Relaxed structures: KTaO3

One point defect at a time was put into KTaO3: O vacancy (site 3 of 3); K vacancy; H interstitial. The perfect cell has 30 atoms. Its lattice was held, and the atoms relaxed.

KTaO3 (Cmmm), relaxed in r2SCAN:
{"group": "Cmmm", "cell": {"a": 5.832, "b": 11.627, "c": 3.943}, "sites": [["K", "4i", 0, 0.1264, 0], ["O", "4f", 0.25, 0.25, 0.5], ["O", "4h", 0.22, 0.5, 0.5], ["O", "4i", 0, 0.36, 0], ["Ta", "4j", 0, 0.3676, 0.5]]}

KTaO3 (Cmmm), relaxed in r2SCAN+D3(BJ):
{"group": "Cmmm", "cell": {"a": 5.801, "b": 11.604, "c": 3.935}, "sites": [["K", "4i", 0, 0.1262, 0], ["O", "4f", 0.25, 0.25, 0.5], ["O", "4h", 0.2217, 0.5, 0.5], ["O", "4i", 0, 0.3603, 0], ["Ta", "4j", 0, 0.3678, 0.5]]}

A neutral O vacancy (site 3 of 3) in KTaO3 (Cmmm), 30-atom cell, spin-polarized, relaxed in r2SCAN:
29
Lattice="5.832 0 -3.9426 -2.916 -5.8134 -3.9426 -2.916 5.8134 -3.9426" pbc="T T T"
O -1.639 -0.02 -9.773
K 0.025 -1.481 -7.883
K -0.005 1.453 -7.881
O 2.864 1.588 -7.891
O -2.916 1.692 -7.885
K 2.891 4.332 -7.887
O -1.475 -2.893 -5.998
O -4.193 -0.02 -5.997
O -1.642 -0.019 -5.979
Ta 0.004 4.294 -5.992
Ta 0.007 -4.247 -5.908
O 1.462 -2.904 -5.915
O 4.37 -2.904 -5.913
Ta 2.916 -1.528 -5.914
O 1.632 -0.003 -5.896
O 4.2 -0.003 -5.932
Ta 2.916 1.541 -5.914
Ta -2.923 1.567 -5.919
Ta -2.92 -1.519 -5.835
O -1.441 2.921 -5.829
O 1.449 2.929 -5.829
O -2.92 -1.653 -3.955
K -2.911 -4.361 -3.946
O 2.92 -1.653 -3.93
K 0 -1.454 -3.943
K 0 1.475 -3.943
O 2.968 1.588 -3.937
O -1.449 2.929 -2.056
O 1.642 -0.019 -1.906

A neutral O vacancy (site 3 of 3) in KTaO3 (Cmmm), 30-atom cell, spin-polarized, relaxed in PBEsol:
29
Lattice="5.8155 0 -3.9408 -2.9078 -5.805 -3.9408 -2.9078 5.805 -3.9408" pbc="T T T"
O -1.628 -0.021 -9.764
K 0.022 -1.494 -7.877
K -0.005 1.461 -7.88
O 2.856 1.582 -7.887
O -2.908 1.687 -7.882
K 2.886 4.311 -7.887
O -1.472 -2.887 -5.996
O -4.188 -0.021 -5.999
O -1.63 -0.022 -5.981
Ta 0.005 4.297 -5.998
Ta 0.006 -4.241 -5.905
O 1.457 -2.898 -5.912
O 4.358 -2.898 -5.91
Ta 2.908 -1.519 -5.911
O 1.619 -0.003 -5.891
O 4.197 -0.003 -5.931
Ta 2.908 1.539 -5.911
Ta -2.913 1.565 -5.918
Ta -2.912 -1.509 -5.824
O -1.436 2.919 -5.826
O 1.446 2.927 -5.825
O -2.914 -1.658 -3.95
K -2.903 -4.344 -3.942
O 2.914 -1.658 -3.931
K 0 -1.463 -3.941
K 0 1.491 -3.941
O 2.959 1.582 -3.935
O -1.446 2.927 -2.057
O 1.63 -0.022 -1.9

A neutral O vacancy (site 3 of 3) in KTaO3 (Cmmm), 30-atom cell, spin-polarized, relaxed in r2SCAN+D3(BJ):
29
Lattice="5.8005 0 -3.9347 -2.9003 -5.8018 -3.9347 -2.9003 5.8018 -3.9347" pbc="T T T"
O -1.621 -0.02 -9.748
K 0.028 -1.476 -7.869
K -0.005 1.45 -7.864
O 2.844 1.579 -7.875
O -2.9 1.692 -7.869
K 2.873 4.326 -7.87
O -1.467 -2.887 -5.993
O -4.18 -0.02 -5.991
O -1.623 -0.019 -5.972
Ta 0.002 4.286 -5.973
Ta 0.008 -4.242 -5.897
O 1.456 -2.897 -5.904
O 4.345 -2.897 -5.9
Ta 2.9 -1.523 -5.902
O 1.613 -0.003 -5.882
O 4.188 -0.003 -5.922
Ta 2.9 1.536 -5.902
Ta -2.909 1.56 -5.908
Ta -2.903 -1.515 -5.831
O -1.433 2.915 -5.811
O 1.441 2.923 -5.812
O -2.905 -1.646 -3.95
K -2.895 -4.352 -3.94
O 2.905 -1.646 -3.919
K 0 -1.45 -3.935
K 0 1.466 -3.935
O 2.957 1.579 -3.929
O -1.441 2.923 -2.058
O 1.623 -0.019 -1.898

A neutral K vacancy in KTaO3 (Cmmm), 30-atom cell, relaxed in r2SCAN:
29
Lattice="5.832 0 -3.9426 -2.916 -5.8134 -3.9426 -2.916 5.8134 -3.9426" pbc="T T T"
O -1.645 -0.022 -9.866
O 1.437 -2.908 -9.827
O 1.447 2.872 -9.839
K 2.914 -4.381 -7.885
O -2.916 -1.654 -7.885
K -0.013 -1.499 -7.874
K 0.002 1.432 -7.885
O -2.916 1.634 -7.885
O -1.648 -0.014 -5.988
O 1.648 -0.031 -5.997
Ta -0.062 -4.288 -5.912
O -1.438 -2.889 -5.898
O 1.469 -2.941 -5.931
Ta -2.952 -1.59 -5.933
Ta 2.916 -1.61 -5.914
O -4.187 -0.022 -5.905
Ta -2.853 1.525 -5.916
Ta 2.916 1.476 -5.914
O -1.478 2.924 -5.93
O 1.479 2.906 -5.944
Ta 0.036 4.223 -5.895
O 4.184 -0.031 -5.831
K -2.903 4.314 -3.953
O -2.88 -1.641 -3.947
O 2.88 -1.641 -3.939
K 0 -0.831 -3.943
O -2.907 1.608 -3.943
O 2.907 1.608 -3.942
O 1.648 -0.014 -1.897

A neutral K vacancy in KTaO3 (Cmmm), 30-atom cell, relaxed in PBEsol:
29
Lattice="5.8155 0 -3.9408 -2.9078 -5.805 -3.9408 -2.9078 5.805 -3.9408" pbc="T T T"
O -1.633 -0.022 -9.864
O 1.432 -2.906 -9.821
O 1.443 2.865 -9.833
O -2.908 -1.656 -7.882
K -0.014 -1.511 -7.872
K 0 1.443 -7.878
O -2.908 1.627 -7.882
O -1.636 -0.019 -5.988
O 1.636 -0.033 -5.999
Ta -0.054 -4.285 -5.908
O -1.435 -2.89 -5.895
O 1.464 -2.94 -5.93
Ta -2.937 -1.583 -5.929
Ta 2.908 -1.598 -5.911
O -4.182 -0.022 -5.899
Ta -2.854 1.52 -5.914
Ta 2.908 1.478 -5.911
O -1.473 2.915 -5.928
O 1.476 2.899 -5.943
Ta 0.029 4.222 -5.893
O 4.179 -0.033 -5.824
K -2.894 4.294 -3.95
K -2.908 -4.362 -3.944
O -2.869 -1.641 -3.944
O 2.869 -1.641 -3.937
K 0 -0.79 -3.941
O -2.894 1.603 -3.941
O 2.894 1.603 -3.941
O 1.636 -0.019 -1.894

A neutral K vacancy in KTaO3 (Cmmm), 30-atom cell, relaxed in r2SCAN+D3(BJ):
29
Lattice="5.8005 0 -3.9347 -2.9003 -5.8018 -3.9347 -2.9003 5.8018 -3.9347" pbc="T T T"
O 1.429 -2.903 -9.805
O -1.627 -0.021 -9.847
O 1.44 2.866 -9.819
K 2.899 -4.373 -7.868
O -2.9 -1.65 -7.869
K -0.012 -1.495 -7.86
K 0.001 1.428 -7.87
O -2.9 1.628 -7.869
O -1.629 -0.016 -5.979
O 1.629 -0.031 -5.988
Ta -0.061 -4.282 -5.901
O -1.43 -2.883 -5.885
O 1.46 -2.936 -5.92
Ta -2.934 -1.585 -5.92
Ta 2.9 -1.603 -5.902
O -4.174 -0.021 -5.892
Ta -2.839 1.52 -5.903
Ta 2.9 1.473 -5.902
O -1.47 2.919 -5.919
O 1.472 2.899 -5.934
Ta 0.034 4.217 -5.884
O 4.171 -0.031 -5.816
O -2.862 -1.632 -3.939
O 2.862 -1.632 -3.931
K 0 -0.831 -3.935
O -2.887 1.601 -3.935
O 2.887 1.601 -3.934
K -2.888 4.307 -3.945
O 1.629 -0.016 -1.89

A neutral H interstitial in KTaO3 (Cmmm), 30-atom cell, relaxed in r2SCAN:
31
Lattice="5.832 0 -3.9426 -2.916 -5.8134 -3.9426 -2.916 5.8134 -3.9426" pbc="T T T"
O -1.772 -0.026 -9.858
O 1.455 2.874 -9.841
O -2.949 -1.644 -7.904
K 0.007 -1.486 -7.901
K 0.007 1.434 -7.901
O -2.949 1.592 -7.904
K 2.914 -4.324 -7.813
K 2.914 4.272 -7.813
Ta 0.03 -4.202 -5.929
O -1.481 -2.942 -5.944
O 1.448 -2.915 -5.923
Ta -2.925 -1.553 -5.927
Ta 2.968 -1.548 -5.925
O -4.226 -0.026 -5.906
O -1.63 -0.026 -5.942
O 1.679 -0.026 -5.925
O 4.306 -0.026 -5.909
Ta -2.925 1.501 -5.927
Ta 2.968 1.496 -5.925
O -1.481 2.89 -5.944
O 1.448 2.862 -5.923
O 4.371 2.888 -5.898
Ta 0.03 4.15 -5.929
O 2.919 -1.639 -3.95
K -0.01 -1.52 -4.031
K -0.01 1.467 -4.031
O 2.919 1.586 -3.95
O -2.879 -1.639 -3.945
O -2.879 1.587 -3.945
H 0.494 -0.026 -1.973
O 1.463 -0.026 -1.995

A neutral H interstitial in KTaO3 (Cmmm), 30-atom cell, relaxed in PBEsol:
31
Lattice="5.8155 0 -3.9408 -2.9078 -5.805 -3.9408 -2.9078 5.805 -3.9408" pbc="T T T"
O -1.758 -0.026 -9.855
O 1.452 2.869 -9.835
O -2.945 -1.638 -7.9
K 0.009 -1.499 -7.897
K 0.009 1.447 -7.897
O -2.945 1.586 -7.9
K 2.906 -4.301 -7.806
K 2.906 4.249 -7.806
Ta 0.026 -4.203 -5.925
O -1.477 -2.936 -5.944
O 1.447 -2.911 -5.92
Ta -2.916 -1.546 -5.924
Ta 2.963 -1.543 -5.921
O -4.222 -0.026 -5.903
O -1.615 -0.026 -5.942
O 1.673 -0.026 -5.922
O 4.317 -0.026 -5.906
Ta -2.916 1.494 -5.924
Ta 2.963 1.491 -5.921
O -1.477 2.884 -5.944
O 1.447 2.859 -5.92
O 4.36 2.884 -5.895
Ta 0.026 4.151 -5.925
K -0.009 -1.533 -4.032
K -0.009 1.481 -4.032
O -2.87 -1.632 -3.943
O 2.91 -1.632 -3.949
O -2.87 1.58 -3.943
O 2.91 1.58 -3.949
H 0.461 -0.026 -1.973
O 1.45 -0.026 -1.995

A neutral H interstitial in KTaO3 (Cmmm), 30-atom cell, relaxed in r2SCAN+D3(BJ):
31
Lattice="5.8005 0 -3.9347 -2.9003 -5.8018 -3.9347 -2.9003 5.8018 -3.9347" pbc="T T T"
O -1.748 -0.026 -9.842
O 1.447 2.868 -9.822
O -2.935 -1.636 -7.888
K 0.007 -1.483 -7.883
K 0.007 1.431 -7.883
O -2.935 1.584 -7.888
K 2.899 -4.317 -7.796
K 2.899 4.265 -7.796
Ta 0.03 -4.198 -5.914
O -1.474 -2.938 -5.936
O 1.442 -2.909 -5.912
Ta -2.908 -1.548 -5.912
Ta 2.952 -1.544 -5.91
O -4.212 -0.026 -5.895
O -1.61 -0.026 -5.933
O 1.661 -0.026 -5.917
O 4.296 -0.026 -5.898
Ta -2.908 1.496 -5.912
Ta 2.952 1.492 -5.91
O -1.474 2.886 -5.936
O 1.442 2.856 -5.912
O 4.348 2.882 -5.887
Ta 0.03 4.146 -5.914
K -0.008 -1.516 -4.023
K -0.008 1.464 -4.023
O -2.863 -1.633 -3.938
O 2.902 -1.629 -3.943
O -2.863 1.581 -3.938
O 2.902 1.577 -3.943
H 0.475 -0.026 -1.969
O 1.446 -0.026 -1.992
